NaScP2O7 (C2)

NaScP2O7 was built from NaScAs2O7 (C2) by replacing As by P.

The geometry is from HSE06 (VASP, 520 eV cutoff) under symmetry constraints. Values from r2SCAN (VASP), the machine-learned potential MACE-MPA-0 and PBEsol (VASP) follow a separate relaxation.

Computing times, on virtual CPUs of a shared Intel Xeon server
Method | k-points | One run
HSE06 (VASP) | 3×3×4 | 5.9 min on 16 CPUs
PBEsol (VASP) | 5×5×6 | 2.2 min on 1 CPU
r2SCAN (VASP) | 5×5×6 | 4.7 min on 1 CPU
r2SCANh (VASP) | 3×3×3 | 3 min on 8 CPUs
HSE06+BSE (VASP) | 5×5×6 | 15 min on 16 CPUs
MACE-MPA-0 | n/a | under 1 s on 1 CPU
One run is the wall time to compute the 11-atom cell from scratch, at fixed geometry with those k-points, plus any analysis of its bands, orbitals and charges, which differs between methods. Semilocal runs correct the energies, forces and stresses of HSE06 (VASP) for a coarse k-mesh, and a single run's time leaves them out. The time of a method with +BSE in its name includes its semilocal bands and screening, but not the run whose gap it borrows.

The formation energy's elemental references include orthorhombic P. The HSE06 k-mesh is coarse, which can put its gap about 0.05 eV off.

{"space_group": "C2 (No. 5)", "abc_angstrom": [6.745, 8.538, 4.607], "angles": [90, 101.56, 90], "sites": [["O", "2b", 0, 0.7819, 0.5], ["O", "4c", 0.1432, 0.2086, 0.2961], ["O", "4c", 0.1622, 0.5604, 0.2641], ["O", "4c", 0.2566, 0.8423, 0.21], ["Na", "2a", 0, 0.0039, 0], ["Sc", "2a", 0, 0.386, 0], ["P", "4c", 0.2957, 0.2171, 0.5844]]}

Na has 4 O at 2.27 to 2.31 Å; Sc has 6 O at 2.09 to 2.14 Å; P has 4 O at 1.51 to 1.60 Å.

Method | Band gap (eV) | Formation energy (eV/atom) | Volume per atom (Å³) | Harmonic-mean hole mass (m_e)
HSE06 | 6.92 | −2.812 | 11.82 | n/a
r2SCAN | 5.48 | −2.890 | 11.76 | n/a
MACE-MPA-0 | n/a | −2.784 | 12.17 | n/a
PBEsol | 4.91 | −2.711 | 11.81 | 2.82

In HSE06 the gap is indirect; the valence edge is mainly O p. Excitons were added by the Bethe-Salpeter equation (HSE06+BSE, in VASP), on PBEsol bands moved rigidly to the gap of HSE06. In tests, such excitons' binding energies lay up to 35% above those of published calculations. The ions are held still. In a polar crystal their screening weakens the real binding, at times severalfold if it is well under 1 eV. The equation's k-mesh and limited bands can put its refractive index 5% off, or 10% near the absorption edge. HSE06's gap is often 1 to 3 eV too narrow in a wide-gap crystal, and about 1 eV in a thin film, which puts the excitons too low by as much, and an index up to 15% too high. In HSE06+BSE, the lowest direct exciton's binding energy is 1.54 eV, the lowest bright exciton's energy is 5.55 eV and the mean refractive index at 589 nm is 1.76. The binding energy counts from the smallest direct gap, and that exciton is dark or weak.

At 0 K, MACE-MPA-0 finds it unstable against strain.